Relaxed structures: AuCoO2

One point defect at a time was put into AuCoO2: O vacancy; Co vacancy; Au-on-Co antisite. The perfect cell has 28 atoms. Its lattice was held, and the atoms relaxed.

AuCoO2 (R-3m), relaxed in r2SCAN:
{"group": "R-3m", "cell": {"a": 2.883, "c": 18.25}, "sites": [["Au", "3b", 0, 0, 0.5], ["Co", "3a", 0, 0, 0], ["O", "6c", 0, 0, 0.3852]]}

AuCoO2 (R-3m), relaxed in r2SCAN+rVV10:
{"group": "R-3m", "cell": {"a": 2.871, "c": 18.213}, "sites": [["Au", "3b", 0, 0, 0.5], ["Co", "3a", 0, 0, 0], ["O", "6c", 0, 0, 0.3853]]}

A neutral O vacancy in AuCoO2 (R-3m), 28-atom cell, relaxed in r2SCAN:
{"group": "R3", "cell": {"a": 7.629, "c": 18.25}, "sites": [["Au", "3a", 0, 0, 0.8394], ["Au", "9b", 0.0514, 0.2432, 0.4507], ["Au", "9b", 0.1433, 0.7174, 0.7831], ["Co", "3a", 0, 0, 0.2847], ["Co", "9b", 0.0482, 0.2385, 0.9495], ["Co", "9b", 0.145, 0.7132, 0.2841], ["O", "3a", 0, 0, 0.6687], ["O", "9b", 0.0465, 0.2359, 0.5651], ["O", "9b", 0.0491, 0.2407, 0.3368], ["O", "9b", 0.1447, 0.7125, 0.8987], ["O", "9b", 0.1456, 0.7147, 0.6673]]}

A neutral O vacancy in AuCoO2 (R-3m), 28-atom cell, relaxed in PBEsol:
{"group": "R3", "cell": {"a": 7.573, "c": 18.232}, "sites": [["Au", "3a", 0, 0, 0.8817], ["Au", "9b", 0.0503, 0.8103, 0.5973], ["Au", "9b", 0.1418, 0.4239, 0.93], ["Co", "3a", 0, 0, 0.4292], ["Co", "9b", 0.0471, 0.8118, 0.0967], ["Co", "9b", 0.1466, 0.4324, 0.4312], ["O", "3a", 0, 0, 0.0458], ["O", "9b", 0.0456, 0.8106, 0.4814], ["O", "9b", 0.048, 0.8127, 0.7139], ["O", "9b", 0.1415, 0.4257, 0.0443], ["O", "9b", 0.144, 0.4299, 0.8152]]}

A neutral O vacancy in AuCoO2 (R-3m), 28-atom cell, relaxed in r2SCAN+rVV10:
{"group": "R3", "cell": {"a": 7.596, "c": 18.213}, "sites": [["Au", "3a", 0, 0, 0.8382], ["Au", "9b", 0.0512, 0.243, 0.4508], ["Au", "9b", 0.1432, 0.7174, 0.7831], ["Co", "3a", 0, 0, 0.2847], ["Co", "9b", 0.048, 0.2378, 0.9495], ["Co", "9b", 0.145, 0.7134, 0.2842], ["O", "3a", 0, 0, 0.6694], ["O", "9b", 0.0466, 0.2359, 0.5651], ["O", "9b", 0.0486, 0.2406, 0.3369], ["O", "9b", 0.1444, 0.7122, 0.8986], ["O", "9b", 0.1456, 0.7147, 0.6675]]}

A neutral Co vacancy in AuCoO2 (R-3m), 28-atom cell, spin-polarized, relaxed in r2SCAN:
{"group": "R-3", "cell": {"a": 7.629, "c": 18.25}, "sites": [["Au", "3b", 0, 0, 0.5], ["Au", "18f", 0.0467, 0.2426, 0.1651], ["Co", "18f", 0.0501, 0.2417, 0.6668], ["O", "6c", 0, 0, 0.3844], ["O", "18f", 0.046, 0.2372, 0.2801], ["O", "18f", 0.0521, 0.2593, 0.0536]]}

A neutral Co vacancy in AuCoO2 (R-3m), 28-atom cell, spin-polarized, relaxed in PBEsol:
{"group": "R-3", "cell": {"a": 7.573, "c": 18.232}, "sites": [["Au", "3b", 0, 0, 0.5], ["Au", "18f", 0.0473, 0.8057, 0.1651], ["Co", "18f", 0.0501, 0.8083, 0.6669], ["O", "6c", 0, 0, 0.3839], ["O", "18f", 0.0461, 0.8089, 0.2802], ["O", "18f", 0.0528, 0.7914, 0.0534]]}

A neutral Co vacancy in AuCoO2 (R-3m), 28-atom cell, spin-polarized, relaxed in r2SCAN+rVV10:
{"group": "R-3", "cell": {"a": 7.596, "c": 18.213}, "sites": [["Au", "3b", 0, 0, 0.5], ["Au", "18f", 0.0467, 0.2424, 0.1651], ["Co", "18f", 0.0502, 0.2419, 0.6668], ["O", "6c", 0, 0, 0.3847], ["O", "18f", 0.0461, 0.2372, 0.28], ["O", "18f", 0.0516, 0.2573, 0.0536]]}

A neutral Au-on-Co antisite in AuCoO2 (R-3m), 28-atom cell, relaxed in r2SCAN:
{"group": "R-3", "cell": {"a": 7.629, "c": 18.25}, "sites": [["Au", "3a", 0, 0, 0], ["Au", "3b", 0, 0, 0.5], ["Au", "18f", 0.047, 0.2428, 0.1684], ["Co", "18f", 0.0423, 0.2308, 0.6664], ["O", "6c", 0, 0, 0.3857], ["O", "18f", 0.0457, 0.2357, 0.2816], ["O", "18f", 0.0526, 0.2642, 0.0556]]}

A neutral Au-on-Co antisite in AuCoO2 (R-3m), 28-atom cell, relaxed in PBEsol:
{"group": "R-3", "cell": {"a": 7.573, "c": 18.232}, "sites": [["Au", "3a", 0, 0, 0], ["Au", "3b", 0, 0, 0.5], ["Au", "18f", 0.0472, 0.8051, 0.1684], ["Co", "18f", 0.0424, 0.8117, 0.6664], ["O", "6c", 0, 0, 0.3856], ["O", "18f", 0.0459, 0.81, 0.2818], ["O", "18f", 0.0524, 0.789, 0.0553]]}

A neutral Au-on-Co antisite in AuCoO2 (R-3m), 28-atom cell, relaxed in r2SCAN+rVV10:
{"group": "R-3", "cell": {"a": 7.596, "c": 18.213}, "sites": [["Au", "3a", 0, 0, 0], ["Au", "3b", 0, 0, 0.5], ["Au", "18f", 0.047, 0.2425, 0.1685], ["Co", "18f", 0.0423, 0.2309, 0.6664], ["O", "6c", 0, 0, 0.3859], ["O", "18f", 0.0456, 0.2356, 0.2815], ["O", "18f", 0.0526, 0.2643, 0.0559]]}
